Relaxed structures: Co2Ga2Ge

Biaxial strain was applied to Co2Ga2Ge in the (0001) plane. Positive strain is tensile. Indices refer to the conventional cell of the ordered crystal (P-3m1). The atoms and the rest of the lattice relaxed, so that the only stress is the imposed one.

Co2Ga2Ge (P-3m1), relaxed in PBEsol (GPAW):
{"group": "P-3m1", "cell": {"a": 3.957, "c": 4.919}, "sites": [["Co", "2d", "1/3", "2/3", 0.1365], ["Ga", "2d", "1/3", "2/3", 0.6336], ["Ge", "1a", 0, 0, 0]]}

Co2Ga2Ge (P-3m1), relaxed in N12 (VASP):
{"group": "P-3m1", "cell": {"a": 3.933, "c": 4.913}, "sites": [["Co", "2d", "1/3", "2/3", 0.1378], ["Ga", "2d", "1/3", "2/3", 0.6337], ["Ge", "1a", 0, 0, 0]]}

Co2Ga2Ge (P-3m1), -2% biaxial strain in the (0001) plane, relaxed in r2SCAN (VASP):
{"group": "P-3m1", "cell": {"a": 3.873, "c": 4.979}, "sites": [["Co", "2d", "1/3", "2/3", 0.1397], ["Ga", "2d", "1/3", "2/3", 0.6332], ["Ge", "1a", 0, 0, 0]]}

Co2Ga2Ge (P-3m1), -2% biaxial strain in the (0001) plane, relaxed in PBEsol (GPAW):
{"group": "P-3m1", "cell": {"a": 3.877, "c": 4.994}, "sites": [["Co", "2d", "1/3", "2/3", 0.1389], ["Ga", "2d", "1/3", "2/3", 0.6335], ["Ge", "1a", 0, 0, 0]]}

Co2Ga2Ge (P-3m1), -2% biaxial strain in the (0001) plane, relaxed in N12 (VASP):
{"group": "P-3m1", "cell": {"a": 3.854, "c": 4.996}, "sites": [["Co", "2d", "1/3", "2/3", 0.1409], ["Ga", "2d", "1/3", "2/3", 0.633], ["Ge", "1a", 0, 0, 0]]}

Co2Ga2Ge (P-3m1), -1% biaxial strain in the (0001) plane, relaxed in r2SCAN (VASP):
{"group": "P-3m1", "cell": {"a": 3.912, "c": 4.941}, "sites": [["Co", "2d", "1/3", "2/3", 0.1384], ["Ga", "2d", "1/3", "2/3", 0.6334], ["Ge", "1a", 0, 0, 0]]}

Co2Ga2Ge (P-3m1), -1% biaxial strain in the (0001) plane, relaxed in PBEsol (GPAW):
{"group": "P-3m1", "cell": {"a": 3.917, "c": 4.954}, "sites": [["Co", "2d", "1/3", "2/3", 0.1376], ["Ga", "2d", "1/3", "2/3", 0.6336], ["Ge", "1a", 0, 0, 0]]}

Co2Ga2Ge (P-3m1), -1% biaxial strain in the (0001) plane, relaxed in N12 (VASP):
{"group": "P-3m1", "cell": {"a": 3.894, "c": 4.951}, "sites": [["Co", "2d", "1/3", "2/3", 0.1393], ["Ga", "2d", "1/3", "2/3", 0.6334], ["Ge", "1a", 0, 0, 0]]}

Co2Ga2Ge (P-3m1), +1% biaxial strain in the (0001) plane, relaxed in r2SCAN (VASP):
{"group": "P-3m1", "cell": {"a": 3.991, "c": 4.88}, "sites": [["Co", "2d", "1/3", "2/3", 0.1363], ["Ga", "2d", "1/3", "2/3", 0.6335], ["Ge", "1a", 0, 0, 0]]}

Co2Ga2Ge (P-3m1), +1% biaxial strain in the (0001) plane, relaxed in PBEsol (GPAW):
{"group": "P-3m1", "cell": {"a": 3.996, "c": 4.89}, "sites": [["Co", "2d", "1/3", "2/3", 0.1354], ["Ga", "2d", "1/3", "2/3", 0.6335], ["Ge", "1a", 0, 0, 0]]}

Co2Ga2Ge (P-3m1), +1% biaxial strain in the (0001) plane, relaxed in N12 (VASP):
{"group": "P-3m1", "cell": {"a": 3.972, "c": 4.88}, "sites": [["Co", "2d", "1/3", "2/3", 0.1365], ["Ga", "2d", "1/3", "2/3", 0.6337], ["Ge", "1a", 0, 0, 0]]}

Co2Ga2Ge (P-3m1), +2% biaxial strain in the (0001) plane, relaxed in r2SCAN (VASP):
{"group": "P-3m1", "cell": {"a": 4.031, "c": 4.856}, "sites": [["Co", "2d", "1/3", "2/3", 0.1353], ["Ga", "2d", "1/3", "2/3", 0.6335], ["Ge", "1a", 0, 0, 0]]}

Co2Ga2Ge (P-3m1), +2% biaxial strain in the (0001) plane, relaxed in PBEsol (GPAW):
{"group": "P-3m1", "cell": {"a": 4.036, "c": 4.864}, "sites": [["Co", "2d", "1/3", "2/3", 0.1344], ["Ga", "2d", "1/3", "2/3", 0.6333], ["Ge", "1a", 0, 0, 0]]}

Co2Ga2Ge (P-3m1), +2% biaxial strain in the (0001) plane, relaxed in N12 (VASP):
{"group": "P-3m1", "cell": {"a": 4.012, "c": 4.852}, "sites": [["Co", "2d", "1/3", "2/3", 0.1352], ["Ga", "2d", "1/3", "2/3", 0.6337], ["Ge", "1a", 0, 0, 0]]}

Co2Ga2Ge (P-3m1), +2% biaxial strain in the (0001) plane, other dimensions held, relaxed in r2SCAN (VASP):
{"group": "P-3m1", "cell": {"a": 4.031, "c": 4.908}, "sites": [["Co", "2d", "1/3", "2/3", 0.1353], ["Ga", "2d", "1/3", "2/3", 0.6334], ["Ge", "1a", 0, 0, 0]]}

Co2Ga2Ge (P-3m1), +2% biaxial strain in the (0001) plane, other dimensions held, relaxed in PBEsol (GPAW):
{"group": "P-3m1", "cell": {"a": 4.036, "c": 4.919}, "sites": [["Co", "2d", "1/3", "2/3", 0.1344], ["Ga", "2d", "1/3", "2/3", 0.6335], ["Ge", "1a", 0, 0, 0]]}

Co2Ga2Ge (P-3m1), +2% biaxial strain in the (0001) plane, other dimensions held, relaxed in N12 (VASP):
{"group": "P-3m1", "cell": {"a": 4.012, "c": 4.912}, "sites": [["Co", "2d", "1/3", "2/3", 0.1353], ["Ga", "2d", "1/3", "2/3", 0.6338], ["Ge", "1a", 0, 0, 0]]}
